Relaxed structures: MgZr2TiBi2

Films of MgZr2TiBi2 with (100) faces were cut to different thicknesses. Each has the bulk's composition, and bare surfaces. Indices refer to the conventional cell of the ordered crystal (Immm). On the tetragonal axes of the simpler crystal in which Mg and Ti aren't told apart, (100) is of the type {100}. The in-plane lattice was held at the bulk's, and all atoms relaxed.

The (100) surface of MgZr2TiBi2 (Immm), 4.2 Å film, relaxed in PBE (VASP):
12
Lattice="14.9243 0 0 0 4.4462 0 0 0 15.0849" pbc="T T F"
Bi 5.332 2.223 6.105
Bi 9.592 2.223 6.105
Ti 7.462 0 6.359
Mg 0 0 6.643
Zr 2.361 2.223 7.005
Zr 12.563 2.223 7.005
Zr 5.101 0 8.08
Zr 9.824 0 8.08
Mg 7.462 2.223 8.442
Ti 0 2.223 8.726
Bi 2.13 0 8.98
Bi 12.794 0 8.98

The (100) surface of MgZr2TiBi2 (Immm), 8.3 Å film, relaxed in PBE (VASP):
24
Lattice="14.9243 0 0 0 4.4462 0 0 0 19.2547" pbc="T T F"
Bi 5.339 2.223 5.995
Bi 9.585 2.223 5.995
Ti 7.462 0 6.348
Mg 0 0 6.611
Zr 2.481 2.223 7.078
Zr 12.443 2.223 7.078
Mg 7.462 2.223 8.133
Zr 4.996 0 8.179
Zr 9.928 0 8.179
Bi 2.044 0 8.954
Bi 12.88 0 8.954
Ti 0 2.223 9.066
Ti 7.462 0 10.189
Bi 5.418 2.223 10.301
Bi 9.507 2.223 10.301
Mg 0 0 11.122
Zr 2.466 2.223 11.076
Zr 12.458 2.223 11.076
Zr 4.981 0 12.177
Zr 9.943 0 12.177
Mg 7.462 2.223 12.643
Ti 0 2.223 12.907
Bi 2.123 0 13.26
Bi 12.801 0 13.26
